BAl2P2As (P3m1)

This crystal was built from InAl2P2As (P3m1; itself made from AlP by substitution) by replacing In by B.

The geometry is from PBEsol (VASP, 520 eV cutoff) under symmetry constraints. Single-point runs followed with the hybrid HSE06 (VASP). Values from the machine-learned potential PET-MAD-S 1.6 follow a separate relaxation.

Computing times, on virtual CPUs of a shared Intel Xeon server
Method | k-points | One run
PBEsol (VASP) | 12×12×4 | 53 s on 1 CPU
rSCAN (VASP) | 12×12×4 | 3.5 min on 1 CPU
HSE06 (VASP) | 7×7×2 | 3.1 min on 4 CPUs
PET-MAD-S 1.6 | n/a | under 1 s on 1 CPU
One run is the wall time to compute the 6-atom cell from scratch, at fixed geometry with those k-points, plus any analysis of its bands, orbitals and charges, which differs between methods.

The formation energy's elemental references include orthorhombic P. For the thermal conductivity, force constants were fitted to randomly displaced supercells, with k-meshes of their own, for the phonons' Boltzmann equation with three-phonon, four-phonon and isotope scattering. The crystal is perfect, ordered and at its 0 K volume, and conduction by electrons is left out. With PBEsol, half of 51 measured crystals came within a fifth and nine in ten within a factor of 1.7, not counting the softest and most anharmonic, for which no value is given. A random alloy can conduct several times less than an ordered one. A learned potential lacks long-range dipole forces, and is typically 10 to 25% from DFT.

The crystal is trigonal (P3m1). Its primitive cell in POSCAR format:
BAl2P2As
1.0
3.6978 0 0
-1.8489 3.2024 0
0 0 9.234
Al P As B
2 2 1 1
Direct
0.6667 0.3333 0.3266
0.3333 0.6667 0.6779
0.3333 0.6667 0.4231
0 0 0.7751
0.6667 0.3333 0.0594
0 0 0.9878

At 0 K, PBEsol finds no imaginary vibration at the zone centre.

Property | Method and value
Band gap (eV) | PBEsol gives 0.90, HSE06 gives 1.69
Formation energy (eV/atom) | PBEsol gives −0.268, PET-MAD-S 1.6 gives −0.398
Volume per atom (Å³) | PBEsol gives 18.22, PET-MAD-S 1.6 gives 18.32
Mean lattice thermal conductivity at 300 K (W/(m K)) | PBEsol gives 41.9, PET-MAD-S 1.6 gives 60.1

In PBEsol the gap is indirect; the valence edge is mainly P p and As p.